Relaxed structures: CdZnS2

Films of CdZnS2 with (11-20) faces were cut to different thicknesses. Each has the bulk's composition, and bare surfaces. Indices refer to the conventional cell of the ordered crystal (R3m). The in-plane lattice was held at the bulk's, and all atoms relaxed.

CdZnS2 (R3m), relaxed in LDA (CP2K):
{"group": "R3m", "cell": {"a": 3.902, "c": 39.01}, "sites": [["Cd", "3a", 0, 0, 0.002], ["Cd", "3a", 0, 0, 0.5789], ["S", "3a", 0, 0, 0.1044], ["S", "3a", 0, 0, 0.3612], ["S", "3a", 0, 0, 0.5148], ["S", "3a", 0, 0, 0.9383], ["Zn", "3a", 0, 0, 0.1635], ["Zn", "3a", 0, 0, 0.4201]]}

The (11-20) surface of CdZnS2 (R3m), 3.9 Å film, relaxed in PBEsol (VASP):
16
Lattice="13.2691 0 0 -1.1685 6.7193 0 0 0 14.9689" pbc="T T F"
S 11.98 0.979 6.247
S 1.65 3.937 6.162
S 5.836 0 6.468
S 8.564 2.6 6.534
Cd -0.528 3.184 7.031
Zn 9.904 0.881 7.105
Cd 2.426 6.022 7.22
Zn 6.523 1.996 7.262
Cd 3.011 2.663 7.748
Zn 5.938 5.356 7.707
Zn 9.32 4.24 7.864
Cd -1.112 6.544 7.938
S 7.98 5.96 8.435
S 5.252 3.36 8.5
S 11.396 4.338 8.722
S 2.234 0.577 8.807

The (11-20) surface of CdZnS2 (R3m), 3.9 Å film, relaxed in LDA (CP2K):
16
Lattice="13.1977 0.0085 0 -1.1579 6.6584 0 0 0 14.9689" pbc="T T F"
S 11.911 0.985 6.246
S 1.642 3.911 6.152
S 8.52 2.566 6.55
S 4.649 6.658 6.475
Cd -0.521 3.168 7.035
Zn 9.854 0.863 7.105
Cd 2.413 5.983 7.222
Zn 6.492 1.977 7.267
Cd 2.992 2.654 7.747
Zn 5.913 5.306 7.702
Zn 9.275 4.193 7.864
Cd -1.1 6.497 7.934
S 7.941 5.895 8.419
S 5.228 3.329 8.494
S 11.332 4.314 8.723
S 2.221 0.582 8.817

The (11-20) surface of CdZnS2 (R3m), 5.9 Å film, relaxed in PBEsol (VASP):
24
Lattice="13.2691 0 0 -1.1685 6.7193 0 0 0 16.9379" pbc="T T F"
S 1.873 3.705 6.221
S 11.996 0.859 6.267
S 8.558 2.781 6.504
S 4.838 6.615 6.479
Cd -0.443 3.127 6.724
Cd 2.487 5.999 6.81
Zn 9.862 0.998 6.934
Zn 6.509 2.013 7.008
Cd 12.921 0.04 8.469
S 2.207 0.455 8.469
Cd 2.773 2.92 8.469
S 5.308 3.35 8.469
Zn 9.087 3.913 8.469
S 11.429 4.269 8.469
Zn 5.703 5.734 8.469
S 8.04 6.08 8.469
Zn 6.509 2.013 9.93
Zn 9.862 0.998 10.004
Cd 2.487 5.999 10.128
Cd -0.443 3.127 10.214
S 8.558 2.781 10.433
S 4.838 6.615 10.459
S 11.996 0.859 10.671
S 1.873 3.705 10.717

The (11-20) surface of CdZnS2 (R3m), 5.9 Å film, relaxed in LDA (CP2K):
24
Lattice="13.1977 0.0085 0 -1.1579 6.6584 0 0 0 16.9379" pbc="T T F"
S 1.866 3.669 6.226
S 11.924 0.866 6.282
S 8.512 2.749 6.528
S 4.826 6.55 6.499
Cd -0.444 3.114 6.742
Cd 2.482 5.95 6.824
Zn 9.804 0.977 6.954
Zn 6.474 1.997 7.026
Cd 12.865 0.07 8.469
S 2.196 0.467 8.469
Cd 2.762 2.916 8.469
S 5.284 3.328 8.469
Zn 9.043 3.872 8.469
S 11.352 4.258 8.469
Zn 5.686 5.677 8.469
S 7.999 6.011 8.469
Zn 6.474 1.997 9.912
Zn 9.804 0.977 9.984
Cd 2.482 5.95 10.114
Cd -0.444 3.114 10.196
S 8.512 2.749 10.41
S 4.826 6.55 10.438
S 11.924 0.866 10.656
S 1.866 3.669 10.712

The (11-20) surface of CdZnS2 (R3m), 7.9 Å film, relaxed in PBEsol (VASP):
32
Lattice="13.2691 0 0 -1.1685 6.7193 0 0 0 18.9068" pbc="T T F"
S 1.848 3.749 6.107
S 11.984 0.892 6.199
S 4.842 6.621 6.493
S 8.565 2.711 6.562
Cd -0.428 3.129 6.762
Cd 2.518 5.964 6.916
Zn 9.9 0.959 7.028
Zn 6.538 1.974 7.175
Cd 2.834 2.891 8.243
Cd 13.053 0.031 8.273
Zn 9.141 3.923 8.42
Zn 5.731 5.675 8.389
S 2.281 0.458 8.538
S 11.453 4.289 8.468
S 8.051 6.042 8.51
S 5.331 3.327 8.565
S 4.747 6.687 10.342
S 12.037 0.93 10.439
S 8.635 2.683 10.396
S 1.697 3.817 10.369
Zn 9.725 0.563 10.487
Zn 6.315 2.316 10.518
Cd 12.469 3.39 10.633
Cd 2.25 6.251 10.664
Zn 5.953 5.334 11.732
Zn 9.315 4.319 11.879
Cd 3.102 2.604 11.991
Cd -1.012 6.488 12.145
S 7.981 6.071 12.344
S 5.427 3.261 12.413
S 11.4 4.252 12.708
S 2.432 0.39 12.8

The (11-20) surface of CdZnS2 (R3m), 7.9 Å film, relaxed in LDA (CP2K):
32
Lattice="13.1977 0.0085 0 -1.1579 6.6584 0 0 0 18.9068" pbc="T T F"
S 1.838 3.707 6.112
S 11.908 0.89 6.217
S 4.831 6.554 6.527
S 8.52 2.688 6.596
Cd -0.427 3.104 6.788
Cd 2.512 5.905 6.934
Zn 9.842 0.947 7.053
Zn 6.501 1.962 7.185
Cd 2.826 2.882 8.245
Cd 12.991 0.055 8.278
Zn 9.092 3.894 8.434
Zn 5.71 5.623 8.414
S 2.273 0.463 8.548
S 11.381 4.269 8.48
S 8.009 5.986 8.522
S 5.31 3.301 8.57
S 4.731 6.631 10.337
S 11.96 0.94 10.427
S 8.587 2.657 10.385
S 1.694 3.792 10.359
Zn 9.671 0.565 10.473
Zn 6.289 2.294 10.493
Cd 12.412 3.384 10.629
Cd 2.247 6.212 10.662
Zn 5.922 5.291 11.722
Zn 9.263 4.276 11.854
Cd 3.091 2.576 11.973
Cd -1.006 6.433 12.119
S 7.941 6.017 12.311
S 5.41 3.225 12.38
S 11.329 4.22 12.69
S 2.417 0.378 12.795

The (11-20) surface of CdZnS2 (R3m), 9.8 Å film, relaxed in PBEsol (VASP):
40
Lattice="13.2691 0 0 -1.1685 6.7193 0 0 0 20.8757" pbc="T T F"
S 1.885 3.695 6.101
S 11.971 0.857 6.186
S 4.889 6.598 6.55
S 8.576 2.718 6.592
Cd -0.413 3.093 6.684
Cd 2.552 5.931 6.823
Zn 9.898 0.954 7.037
Zn 6.551 1.97 7.181
Cd 13.033 0.024 8.289
Cd 2.838 2.896 8.293
S 2.272 0.452 8.388
S 11.456 4.28 8.372
Zn 9.144 3.912 8.472
Zn 5.741 5.687 8.493
S 8.064 6.035 8.536
S 5.336 3.334 8.554
Zn 9.745 0.596 10.438
S 12.05 0.946 10.438
Zn 6.295 2.308 10.438
S 8.619 2.694 10.438
Cd 12.582 3.412 10.438
S 1.802 3.803 10.438
Cd 2.269 6.282 10.438
S 4.79 6.675 10.438
S 5.336 3.334 12.321
S 8.064 6.035 12.339
Zn 9.144 3.912 12.404
Zn 5.741 5.687 12.383
S 2.272 0.452 12.488
S 11.456 4.28 12.504
Cd 13.033 0.024 12.586
Cd 2.838 2.896 12.583
Zn 6.551 1.97 13.694
Zn 9.898 0.954 13.839
Cd 2.552 5.931 14.053
Cd -0.413 3.093 14.192
S 8.576 2.718 14.284
S 4.889 6.598 14.326
S 11.971 0.857 14.689
S 1.885 3.695 14.774

The (11-20) surface of CdZnS2 (R3m), 9.8 Å film, relaxed in LDA (CP2K):
40
Lattice="13.1977 0.0085 0 -1.1579 6.6584 0 0 0 20.8757" pbc="T T F"
S 1.877 3.649 6.119
S 11.897 0.857 6.219
S 8.528 2.692 6.639
S 4.876 6.534 6.589
Cd -0.412 3.071 6.721
Cd 2.546 5.87 6.851
Zn 9.842 0.942 7.075
Zn 6.511 1.958 7.206
Cd 12.971 0.048 8.307
Cd 2.834 2.885 8.306
S 2.263 0.457 8.403
S 11.38 4.261 8.392
Zn 9.093 3.878 8.501
Zn 5.724 5.636 8.518
S 5.316 3.31 8.576
S 8.023 5.978 8.56
Zn 9.688 0.598 10.438
S 11.972 0.954 10.438
Zn 6.264 2.281 10.438
S 8.568 2.67 10.438
Cd 12.518 3.403 10.438
S 1.795 3.774 10.438
Cd 2.269 6.235 10.438
S 4.778 6.614 10.438
S 5.316 3.31 12.3
S 8.023 5.978 12.316
Zn 9.093 3.878 12.374
Zn 5.724 5.636 12.358
S 2.263 0.457 12.473
S 11.38 4.261 12.484
Cd 12.971 0.048 12.568
Cd 2.834 2.885 12.57
Zn 6.511 1.958 13.67
Zn 9.842 0.942 13.801
Cd 2.546 5.87 14.025
S 8.528 2.692 14.237
Cd -0.412 3.071 14.155
S 4.876 6.534 14.287
S 11.897 0.857 14.657
S 1.877 3.649 14.757
